Relaxed structures: Hf3PtSe8

One point defect at a time was put into Hf3PtSe8: Se vacancy (site 4 of 4); Hf vacancy (site 2 of 2); Hf interstitial. The perfect cell has 36 atoms. Its lattice was held, and the atoms relaxed.

A neutral Se vacancy (site 4 of 4) in Hf3PtSe8 (P-3m1), 36-atom cell, relaxed in r2SCAN+D3(BJ):
{"group": "P31m", "cell": {"a": 6.474, "c": 24.111}, "sites": [["Hf", "3c", 0, 0.3333, 0.7582], ["Hf", "3c", 0, 0.3334, 0.5004], ["Hf", "3c", 0, 0.3843, 0.2384], ["Pt", "3c", 0, 0.3334, 0.9998], ["Se", "1a", 0, 0, 0.0531], ["Se", "1a", 0, 0, 0.565], ["Se", "1a", 0, 0, 0.8233], ["Se", "2b", "1/3", "2/3", 0.0536], ["Se", "2b", "1/3", "2/3", 0.3091], ["Se", "2b", "1/3", "2/3", 0.565], ["Se", "2b", "1/3", "2/3", 0.8233], ["Se", "3c", 0, 0.6666, 0.6935], ["Se", "3c", 0, 0.6667, 0.9462], ["Se", "3c", 0, 0.6672, 0.4352], ["Se", "3c", 0, 0.6976, 0.1778]]}

A neutral Se vacancy (site 4 of 4) in Hf3PtSe8 (P-3m1), 36-atom cell, relaxed in rVV10:
{"group": "P31m", "cell": {"a": 6.57, "c": 24.048}, "sites": [["Hf", "3c", 0, 0.3333, 0.758], ["Hf", "3c", 0, 0.3334, 0.5003], ["Hf", "3c", 0, 0.3847, 0.2392], ["Pt", "3c", 0, 0.3335, 0.9996], ["Se", "1a", 0, 0, 0.0546], ["Se", "1a", 0, 0, 0.5662], ["Se", "1a", 0, 0, 0.8243], ["Se", "2b", "1/3", "2/3", 0.0552], ["Se", "2b", "1/3", "2/3", 0.3111], ["Se", "2b", "1/3", "2/3", 0.5661], ["Se", "2b", "1/3", "2/3", 0.8243], ["Se", "3c", 0, 0.6666, 0.692], ["Se", "3c", 0, 0.6668, 0.9444], ["Se", "3c", 0, 0.6674, 0.4338], ["Se", "3c", 0, 0.6973, 0.1771]]}

A neutral Hf vacancy (site 2 of 2) in Hf3PtSe8 (P-3m1), 36-atom cell, relaxed in r2SCAN+D3(BJ):
{"group": "P-31m", "cell": {"a": 6.474, "c": 24.111}, "sites": [["Hf", "2d", "1/3", "2/3", 0.5], ["Hf", "2e", 0, 0, 0.2465], ["Hf", "4h", "1/3", "2/3", 0.2463], ["Pt", "1a", 0, 0, 0], ["Pt", "2c", "1/3", "2/3", 0], ["Se", "6k", 0, 0.3259, 0.4392], ["Se", "6k", 0, 0.333, 0.1812], ["Se", "6k", 0, 0.3333, 0.9463], ["Se", "6k", 0, 0.3338, 0.6888]]}

A neutral Hf vacancy (site 2 of 2) in Hf3PtSe8 (P-3m1), 36-atom cell, relaxed in rVV10:
{"group": "P-31m", "cell": {"a": 6.57, "c": 24.048}, "sites": [["Hf", "2d", "1/3", "2/3", 0.5], ["Hf", "2e", 0, 0, 0.246], ["Hf", "4h", "1/3", "2/3", 0.2457], ["Pt", "1a", 0, 0, 0], ["Pt", "2c", "1/3", "2/3", 0], ["Se", "6k", 0, 0.3262, 0.4377], ["Se", "6k", 0, 0.3329, 0.1792], ["Se", "6k", 0, 0.3334, 0.9445], ["Se", "6k", 0, 0.3339, 0.6882]]}

A neutral Hf interstitial in Hf3PtSe8 (P-3m1), 36-atom cell, relaxed in r2SCAN+D3(BJ):
{"group": "P31m", "cell": {"a": 6.474, "c": 24.111}, "sites": [["Hf", "1a", 0, 0, 0.2421], ["Hf", "1a", 0, 0, 0.5012], ["Hf", "1a", 0, 0, 0.629], ["Hf", "1a", 0, 0, 0.7567], ["Hf", "2b", "1/3", "2/3", 0.2422], ["Hf", "2b", "1/3", "2/3", 0.4972], ["Hf", "2b", "1/3", "2/3", 0.7606], ["Pt", "1a", 0, 0, 0], ["Pt", "2b", "1/3", "2/3", 0.9999], ["Se", "3c", 0, 0.3321, 0.4349], ["Se", "3c", 0, 0.3331, 0.9463], ["Se", "3c", 0, 0.3334, 0.1772], ["Se", "3c", 0, 0.3428, 0.6911], ["Se", "3c", 0, 0.657, 0.5669], ["Se", "3c", 0, 0.6664, 0.0535], ["Se", "3c", 0, 0.6667, 0.307], ["Se", "3c", 0, 0.6677, 0.8231]]}

A neutral Hf interstitial in Hf3PtSe8 (P-3m1), 36-atom cell, relaxed in rVV10:
{"group": "P31m", "cell": {"a": 6.57, "c": 24.048}, "sites": [["Hf", "1a", 0, 0, 0.2415], ["Hf", "1a", 0, 0, 0.4992], ["Hf", "1a", 0, 0, 0.6289], ["Hf", "1a", 0, 0, 0.7586], ["Hf", "2b", "1/3", "2/3", 0.2416], ["Hf", "2b", "1/3", "2/3", 0.4952], ["Hf", "2b", "1/3", "2/3", 0.7624], ["Pt", "1a", 0, 0, 0.0008], ["Pt", "2b", "1/3", "2/3", 0.0007], ["Se", "3c", 0, 0.3321, 0.4318], ["Se", "3c", 0, 0.3329, 0.9454], ["Se", "3c", 0, 0.3334, 0.1754], ["Se", "3c", 0, 0.3436, 0.6914], ["Se", "3c", 0, 0.6562, 0.5663], ["Se", "3c", 0, 0.6663, 0.056], ["Se", "3c", 0, 0.6667, 0.3077], ["Se", "3c", 0, 0.6676, 0.826]]}
